Relaxed structures: Mg2Pb5S4Se3

One point defect at a time was put into Mg2Pb5S4Se3: S vacancy (site 3 of 4); S-on-Se antisite (site 2 of 3); Se interstitial. The perfect cell has 42 atoms. Its lattice was held, and the atoms relaxed.

Mg2Pb5S4Se3 (R3m), relaxed in HSE06:
{"group": "R3m", "cell": {"a": 4.119, "c": 71.894}, "sites": [["Mg", "3a", 0, 0, 0.1403], ["Mg", "3a", 0, 0, 0.9999], ["Pb", "3a", 0, 0, 0.2893], ["Pb", "3a", 0, 0, 0.4297], ["Pb", "3a", 0, 0, 0.5701], ["Pb", "3a", 0, 0, 0.7141], ["Pb", "3a", 0, 0, 0.8545], ["S", "3a", 0, 0, 0.0725], ["S", "3a", 0, 0, 0.2129], ["S", "3a", 0, 0, 0.6486], ["S", "3a", 0, 0, 0.7891], ["Se", "3a", 0, 0, 0.3545], ["Se", "3a", 0, 0, 0.4949], ["Se", "3a", 0, 0, 0.9303]]}

A neutral S vacancy (site 3 of 4) in Mg2Pb5S4Se3 (R3m), 42-atom cell, relaxed in HSE06:
41
Lattice="0 -7.1344 0 -6.1785 3.5672 0 0 2.3781 -23.9646" pbc="T T T"
Mg 0.001 -4.756 -23.929
Mg -2.06 -1.188 -23.929
Mg -4.12 2.378 -23.929
S -4.149 -2.36 -22.643
S -6.149 1.207 -22.643
S -2.06 1.156 -22.643
Pb -4.119 0 -20.797
Pb 0 0 -20.797
Pb -2.06 -3.567 -20.667
Se -6.165 -1.196 -18.895
Se -2.06 -1.173 -18.891
Se -4.132 2.371 -18.895
Pb -4.018 -2.436 -16.961
Pb -0.101 -2.436 -16.961
Pb -2.06 1.305 -16.964
S -4.117 -0.001 -15.288
S -0.002 -0.001 -15.288
Pb -0.022 -4.743 -13.565
Pb -2.06 -1.217 -13.57
Pb -4.097 2.391 -13.565
Se -4.155 -2.359 -11.67
Se -2.06 1.149 -11.673
Se -6.142 1.209 -11.67
Mg -2.06 -3.568 -10.104
Mg -4.118 0 -10.115
Mg -0.001 0 -10.115
S -0.011 -4.753 -8.831
S -2.06 -1.196 -8.832
S -4.108 2.381 -8.831
Pb -4.117 -2.379 -6.939
Pb -0.002 -2.379 -6.939
Pb -2.06 1.192 -6.942
S -2.06 -3.562 -5.232
S -4.123 -0.003 -5.223
S -6.174 3.564 -5.223
Pb -6.176 -1.189 -3.401
Pb -2.06 -1.187 -3.401
Pb -4.121 2.378 -3.401
Se -4.12 -2.379 -1.525
Se 0.001 -2.379 -1.525
Se -2.06 1.188 -1.489

A neutral S vacancy (site 3 of 4) in Mg2Pb5S4Se3 (R3m), 42-atom cell, relaxed in PBEsol (doubtful: it relaxed to a cell whose proportions differ from the given one's by over 8%):
41
Lattice="-0.0002 -7.0805 0 -6.132 3.5401 0 0 2.3602 -23.7072" pbc="T T T"
Mg 0 -4.72 -23.677
Mg -2.044 -1.179 -23.676
Mg -4.088 2.36 -23.677
S -4.103 -2.351 -22.383
S -6.117 1.189 -22.383
S -2.044 1.166 -22.383
Pb -4.088 0 -20.564
Pb 0 0 -20.564
Pb -2.044 -3.54 -20.463
Se -6.103 -1.197 -18.672
Se -2.044 -1.146 -18.667
Se -4.117 2.344 -18.672
Pb -3.998 -2.413 -16.768
Pb -0.09 -2.412 -16.768
Pb -2.044 1.284 -16.771
S -4.087 -0.001 -15.126
S -0.001 -0.001 -15.126
Pb -0.052 -4.69 -13.446
Pb -2.044 -1.243 -13.449
Pb -4.036 2.391 -13.446
Se -4.118 -2.344 -11.549
Se -2.044 1.147 -11.549
Se -6.102 1.197 -11.549
Mg -2.044 -3.541 -10.024
Mg -4.088 0 -10.011
Mg 0 0 -10.011
S -0.004 -4.719 -8.731
S -2.044 -1.182 -8.731
S -4.085 2.361 -8.731
Pb -4.087 -2.361 -6.873
Pb -0.001 -2.361 -6.873
Pb -2.044 1.181 -6.873
S -2.044 -3.538 -5.163
S -4.09 -0.002 -5.164
S -6.13 3.538 -5.164
Pb 0 -4.72 -3.38
Pb -2.044 -1.179 -3.38
Pb -4.088 2.36 -3.38
Se -4.088 -2.362 -1.493
Se -0.001 -2.362 -1.493
Se -2.044 1.181 -1.475

A neutral S vacancy (site 3 of 4) in Mg2Pb5S4Se3 (R3m), 42-atom cell, relaxed in r2SCAN:
41
Lattice="0 -7.137 0 -6.1809 3.5685 0 0 2.3791 -24.0562" pbc="T T T"
Mg 0 -4.758 -24.022
Mg -2.06 -1.188 -24.022
Mg -4.121 2.379 -24.022
S -4.145 -2.365 -22.729
S -6.157 1.204 -22.729
S -2.06 1.164 -22.729
Pb -4.121 0 -20.869
Pb 0 0 -20.869
Pb -2.06 -3.568 -20.746
Se -6.162 -1.2 -18.964
Se -2.06 -1.167 -18.96
Se -4.139 2.368 -18.964
Pb -4.02 -2.437 -17.021
Pb -0.101 -2.437 -17.021
Pb -2.06 1.305 -17.025
S -4.119 -0.001 -15.35
S -0.001 -0.001 -15.35
Pb -0.036 -4.737 -13.623
Pb -2.06 -1.234 -13.627
Pb -4.084 2.4 -13.623
Se -4.156 -2.36 -11.716
Se -6.145 1.209 -11.716
Se -2.06 1.15 -11.717
Mg -4.12 0 -10.159
Mg -0.001 0 -10.159
Mg -2.06 -3.57 -10.149
S -0.009 -4.755 -8.868
S -2.06 -1.195 -8.869
S -4.112 2.382 -8.868
Pb -4.12 -2.38 -6.965
Pb -0.001 -2.38 -6.965
Pb -2.06 1.191 -6.967
S -2.06 -3.565 -5.249
S -4.124 -0.002 -5.243
S -6.178 3.566 -5.243
Pb -6.18 -1.189 -3.415
Pb -2.06 -1.188 -3.415
Pb -4.122 2.379 -3.415
Se -4.121 -2.38 -1.525
Se 0 -2.38 -1.525
Se -2.06 1.189 -1.496

A neutral S-on-Se antisite (site 2 of 3) in Mg2Pb5S4Se3 (R3m), 42-atom cell, relaxed in HSE06:
42
Lattice="0 -7.1344 0 -6.1785 3.5672 0 0 2.3781 -23.9646" pbc="T T T"
S -4.116 -2.376 -22.649
S 0 -2.381 -22.644
S -2.063 1.191 -22.649
Pb -2.059 -3.567 -20.792
Pb -4.119 0 -20.792
Pb 0 0 -20.79
Se 0 -4.751 -18.93
Se -2.053 -1.192 -18.93
Se -4.125 2.376 -18.93
Pb -4.119 -2.378 -16.999
Pb 0 -2.378 -17.012
Pb -2.059 1.189 -16.999
S -2.077 -3.577 -15.27
S -4.102 -0.01 -15.27
S 0 0.019 -15.272
Pb 0 -4.74 -13.474
Pb -2.047 -1.196 -13.474
Pb -4.132 2.371 -13.474
Se -4.119 -2.378 -11.602
S 0 -2.379 -11.605
Se -2.06 1.189 -11.602
Mg -1.951 -3.505 -10.136
Mg 0 -0.125 -10.135
Mg -4.227 0.062 -10.136
S 0 -4.732 -8.81
S -2.038 -1.202 -8.809
S -4.141 2.366 -8.809
Pb 0 -2.378 -6.962
Pb -4.119 -2.378 -6.95
Pb -2.059 1.189 -6.95
S -2.075 -3.576 -5.219
S -4.103 -0.009 -5.219
S 0 0.018 -5.219
Pb 0 -4.756 -3.422
Pb -2.059 -1.189 -3.422
Pb -4.119 2.378 -3.422
Se -4.12 -2.377 -1.516
Se 0 -2.379 -1.504
Se -2.059 1.19 -1.516
Mg -2.059 -3.565 0.002
Mg -4.12 0.002 0.002
Mg 0 -0.003 0.002

A neutral S-on-Se antisite (site 2 of 3) in Mg2Pb5S4Se3 (R3m), 42-atom cell, relaxed in PBEsol (doubtful: it relaxed to a cell whose proportions differ from the given one's by over 8%):
42
Lattice="-0.0002 -7.0805 0 -6.132 3.5401 0 0 2.3602 -23.7072" pbc="T T T"
S -4.087 -2.359 -22.4
S 0 -2.361 -22.397
S -2.045 1.181 -22.4
Pb -2.045 -3.541 -20.568
Pb -4.087 -0.001 -20.568
Pb 0 0 -20.568
Se 0 -4.715 -18.72
Se -2.039 -1.183 -18.719
Se -4.093 2.358 -18.719
Pb -4.088 -2.36 -16.819
Pb 0 -2.36 -16.82
Pb -2.044 1.18 -16.819
S -2.06 -3.55 -15.101
S -4.072 -0.01 -15.101
S 0 0.018 -15.101
Pb 0 -4.696 -13.338
Pb -2.023 -1.192 -13.338
Pb -4.109 2.349 -13.338
Se -4.088 -2.361 -11.475
S 0 -2.361 -11.475
Se -2.044 1.179 -11.475
Mg -1.956 -3.49 -10.027
Mg 0 -0.101 -10.027
Mg -4.176 0.05 -10.027
S 0 -4.716 -8.712
S -2.04 -1.183 -8.712
S -4.092 2.357 -8.712
Pb -4.088 -2.36 -6.883
Pb 0 -2.36 -6.879
Pb -2.044 1.18 -6.883
S -2.051 -3.544 -5.161
S -4.081 -0.004 -5.162
S 0 0.007 -5.162
Pb 0 -4.72 -3.399
Pb -2.043 -1.181 -3.399
Pb -4.089 2.36 -3.399
Se -4.089 -2.36 -1.497
Se 0 -2.36 -1.493
Se -2.044 1.181 -1.497
Mg -2.044 -3.54 0
Mg -4.088 0.001 0
Mg 0 0 0

A neutral S-on-Se antisite (site 2 of 3) in Mg2Pb5S4Se3 (R3m), 42-atom cell, relaxed in r2SCAN:
42
Lattice="0 -7.137 0 -6.1809 3.5685 0 0 2.3791 -24.0562" pbc="T T T"
S -4.118 -2.377 -22.738
S 0 -2.381 -22.733
S -2.062 1.191 -22.738
Pb -2.061 -3.569 -20.868
Pb -4.12 0 -20.868
Pb 0 0 -20.866
Se 0 -4.753 -19.001
Se -2.055 -1.192 -19.001
Se -4.126 2.376 -19.001
Pb -4.121 -2.379 -17.065
Pb 0 -2.379 -17.075
Pb -2.06 1.19 -17.065
S -2.078 -3.579 -15.329
S -4.103 -0.01 -15.329
S 0 0.02 -15.33
Pb 0 -4.738 -13.527
Pb -2.044 -1.199 -13.527
Pb -4.137 2.37 -13.527
Se -4.12 -2.379 -11.649
S 0 -2.379 -11.64
Se -2.06 1.189 -11.649
Mg -1.962 -3.512 -10.174
Mg 0 -0.113 -10.174
Mg -4.219 0.057 -10.175
S 0 -4.74 -8.846
S -2.045 -1.199 -8.846
S -4.136 2.37 -8.846
Pb -4.121 -2.379 -6.978
Pb 0 -2.379 -6.98
Pb -2.06 1.19 -6.978
S -2.072 -3.575 -5.238
S -4.109 -0.007 -5.238
S 0 0.013 -5.238
Pb 0 -4.757 -3.436
Pb -2.06 -1.19 -3.436
Pb -4.121 2.379 -3.436
Se -4.121 -2.378 -1.52
Se 0 -2.38 -1.51
Se -2.06 1.19 -1.52
Mg -2.06 -3.567 0
Mg -4.121 0.001 0
Mg 0 -0.002 0

A neutral Se interstitial in Mg2Pb5S4Se3 (R3m), 42-atom cell, relaxed in HSE06:
43
Lattice="0 -7.1344 0 -6.1785 3.5672 0 0 2.3781 -23.9646" pbc="T T T"
Mg -5.96 5.414 -23.929
Mg -2.01 -1.19 -23.78
Mg -4.062 1.621 -23.645
S -1.914 1.058 -22.539
S -4.03 -2.306 -22.408
S -6.067 1.343 -22.304
Pb -2 -3.603 -20.654
Pb -4.075 -0.081 -20.578
Pb -6.058 3.543 -20.613
Se -1.995 -1.224 -18.829
Se -6.149 -1.126 -18.761
Se -4.037 2.411 -18.779
Pb -4.097 -2.372 -16.916
Pb -6.149 1.198 -16.91
Pb -2.036 1.188 -16.907
S -2.057 -3.55 -15.235
S -4.108 0.03 -15.215
S -6.167 3.609 -15.202
Pb -0.032 -4.733 -13.474
Pb -2.088 -1.164 -13.473
Pb -4.154 2.399 -13.472
Se -4.162 -2.346 -11.631
Se -0.051 -2.347 -11.594
Se -2.097 1.223 -11.586
Mg -2.161 -3.529 -10.14
Mg -4.206 0.027 -10.133
Mg -0.076 0.028 -10.138
S -2.219 -1.178 -8.86
S -4.259 2.434 -8.858
S -0.059 -4.739 -8.844
Pb -4.271 -2.33 -7.065
Pb -0.154 -2.344 -7.041
Pb -2.214 1.218 -7.037
S -0.259 0.045 -5.354
S -4.284 0.077 -5.424
S -2.138 -3.624 -5.25
Pb -4.443 2.458 -3.68
Pb -0.054 -4.71 -3.617
Pb -2.329 -1.285 -3.443
Se -0.289 -2.361 -1.772
Se -3.412 0.761 -1.588
Se -4.086 -2.73 -1.433
Se -1.224 -5.752 -1.086

A neutral Se interstitial in Mg2Pb5S4Se3 (R3m), 42-atom cell, relaxed in PBEsol:
43
Lattice="-0.0002 -7.0805 0 -6.132 3.5401 0 0 2.3602 -23.7072" pbc="T T T"
Mg -1.996 -1.281 -23.582
Mg -5.946 5.444 -23.608
Mg -4.08 1.62 -23.358
S -1.933 1.016 -22.269
S -4.001 -2.377 -22.179
S -6.119 1.176 -22.109
Pb -2.019 -3.656 -20.436
Pb -4.056 -0.141 -20.372
Pb -6.049 3.443 -20.404
Se -1.999 -1.253 -18.62
Se -6.118 -1.202 -18.575
Se -4.046 2.325 -18.57
Pb -4.077 -2.394 -16.739
Pb -6.114 1.147 -16.729
Pb -2.032 1.137 -16.733
S -2.048 -3.551 -15.059
S -4.087 -0.001 -15.051
S -6.126 3.542 -15.049
Pb -0.022 -4.706 -13.339
Pb -2.065 -1.168 -13.341
Pb -4.11 2.373 -13.337
Se -4.117 -2.329 -11.488
Se -0.041 -2.331 -11.475
Se -2.073 1.213 -11.462
Mg -2.108 -3.486 -10.026
Mg -4.149 0.055 -10.022
Mg -0.057 0.052 -10.024
S -4.2 2.44 -8.759
S -0.036 -4.649 -8.749
S -2.147 -1.116 -8.747
Pb -4.181 -2.259 -6.962
Pb -0.108 -2.268 -6.959
Pb -2.147 1.293 -6.973
S -4.159 0.114 -5.373
S -0.226 0.118 -5.296
S -2.098 -3.469 -5.145
Pb -4.328 2.544 -3.719
Pb -6.082 -1.059 -3.525
Pb -2.246 -1.079 -3.358
Se -0.308 -2.382 -1.653
Se -3.648 0.852 -1.537
Se -4.083 -2.686 -1.434
Se -1.279 -5.849 -1.262

A neutral Se interstitial in Mg2Pb5S4Se3 (R3m), 42-atom cell, relaxed in r2SCAN:
43
Lattice="0 -7.137 0 -6.1809 3.5685 0 0.0002 2.3791 -24.0562" pbc="T T T"
Mg -5.962 5.412 -24.025
Mg -1.996 -1.203 -23.875
Mg -4.059 1.615 -23.736
S -1.911 1.057 -22.628
S -4.028 -2.317 -22.495
S -6.073 1.344 -22.398
Pb -1.999 -3.611 -20.741
Pb -4.075 -0.084 -20.654
Pb -6.059 3.548 -20.689
Se -1.996 -1.226 -18.903
Se -4.039 2.408 -18.852
Se -6.15 -1.128 -18.831
Pb -4.097 -2.374 -16.984
Pb -6.151 1.201 -16.976
Pb -2.036 1.185 -16.977
S -2.058 -3.552 -15.293
S -4.111 0.029 -15.274
S -6.168 3.611 -15.261
Pb -0.031 -4.733 -13.529
Pb -2.088 -1.165 -13.528
Pb -4.153 2.401 -13.527
Se -4.163 -2.346 -11.673
Se -0.052 -2.347 -11.638
Se -2.099 1.224 -11.629
Mg -2.16 -3.528 -10.181
Mg -4.207 0.03 -10.174
Mg -0.076 0.031 -10.179
S -0.056 -4.737 -8.877
S -2.217 -1.174 -8.891
S -4.261 2.436 -8.891
Pb -4.271 -2.328 -7.082
Pb -0.155 -2.339 -7.064
Pb -2.215 1.226 -7.062
S -0.265 0.047 -5.37
S -4.28 0.083 -5.444
S -2.139 -3.619 -5.257
Pb -4.438 2.47 -3.694
Pb -0.052 -4.71 -3.62
Pb -2.334 -1.269 -3.457
Se -0.301 -2.364 -1.774
Se -3.443 0.76 -1.594
Se -4.084 -2.741 -1.42
Se -1.228 -5.773 -1.106
